Au4InSb3 (Cm)

Au4InSb3 was derived from AuSn (P21/m) by replacing Sn by Sb, then replacing 25% of the Sb by In in an ordered pattern.

PBEsol: plane-wave DFT (VASP), gave the structure
PET-OMat-S: machine-learned potential, relaxed for itself

Computing times, on virtual CPUs of a shared AMD EPYC server
Method | k-points | One run
PBEsol (VASP) | 7×7×7 | 3.2 min on 2 CPUs
r2SCAN (VASP) | 7×7×7 | 4.8 min on 4 CPUs
TM (VASP) | 7×7×7 | 3.9 min on 4 CPUs
RPA@r2SCAN (VASP) | n/a | 5.4 h on 16 CPUs
PET-OMat-S | n/a | under 1 s on 1 CPU
One run is the wall time to compute the 8-atom cell from scratch, at fixed geometry with those k-points, plus any analysis of its bands, orbitals and charges, which differs between methods. The RPA's time for a cell covers about twenty starts of its program, on the primitive cell and several k-meshes, which count as one run.

The density of states is a broadened average over interpolated bands, and can be 20% or more from the value at the Fermi level itself.

The crystal is monoclinic (Cm). Its primitive cell in extended XYZ format, in Å:
8
Lattice="-4.1525 3.8762 0.0356 -4.1525 -3.8762 0.0356 2.6861 0 5.3532" pbc="T T T"
In 0.291 0.969 3.851
Sb -3.893 0.969 3.828
Sb -1.742 -0.976 1.566
Sb -5.894 -0.962 1.602
Au -3.795 -2.907 1.099
Au -3.779 0.969 1.041
Au -1.832 -0.963 4.355
Au -1.832 2.901 4.355

At 0 K, PET-OMat-S finds no imaginary vibration in a supercell of 64 atoms. The RPA's numerical error is about 5 meV per atom in a crystal with a clear gap and 15 in one without, or at times three times that, so it doesn't resolve smaller differences. In RPA@r2SCAN (VASP), at the PBEsol geometry and so with some strain energy, this crystal's formation energy from the elements is −0.031 eV/atom.

Formation energy (eV/atom): PBEsol gives −0.095, PET-OMat-S gives −0.094
Volume per atom (Å³): PBEsol gives 21.63, PET-OMat-S gives 22.89
Bulk modulus (GPa): PET-OMat-S gives 74
Density of states within 0.4 eV of E_F (states/eV per atom): PBEsol gives 0.40

It has no band gap in PBEsol.